La2LiAg3 (R-3m)

This crystal was modelled from LaAg2 (Fd-3m; itself made from Mg2La by substitution) by replacing 25% of the Ag by Li in an ordered pattern.

How was it computed?
We optimised the atoms and lattice with plane-wave PBEsol in GPAW, keeping the symmetry. For comparison we relaxed it with the machine-learned potential PET-OMAD-S.

Computing times, on virtual CPUs of a shared server
Method | k-points | One run
PBEsol (GPAW) | 9×9×9 | 16 min on 4 CPUs
TPSS (VASP) | 9×9×9 | not given
PET-OMAD-S | n/a | under 1 s on 1 CPU
One run is the wall time to compute the 6-atom cell from scratch, at fixed geometry with those k-points, plus any analysis of its bands, orbitals and charges, which differs between methods.

The density of states is a broadened average over interpolated bands, and can be 20% or more from the value at the Fermi level itself. The k-mesh alone can make changes of about 3% in the density of states, so its trend here is hardly resolved.

Where are the atoms?
The crystal is trigonal (R-3m). Its primitive cell in POSCAR format:
La2LiAg3
1.0
0 4.1444 4.1444
4.1444 0 4.1444
3.9329 3.9329 0.2115
Li Ag La
1 3 2
Direct
0.125 0.125 0.625
0.125 0.625 0.125
0.125 0.125 0.125
0.625 0.125 0.125
0.7526 0.7526 0.7422
0.4974 0.4974 0.5078

What does the calculation predict?
Property | Method and value
Formation energy (eV/atom) | PBEsol gives −0.153, PET-OMAD-S gives −0.249
Volume per atom (Å³) | PBEsol gives 21.91, PET-OMAD-S gives 22.03
Bulk modulus (GPa) | PET-OMAD-S gives 54
Density of states within 0.4 eV of E_F (states/eV per atom) | PBEsol gives 1.01

It has no band gap in PBEsol.

What is known of its stability?
At 0 K, local-orbital vdW-DF-C09 in the program SIESTA finds no imaginary vibration at the zone centre.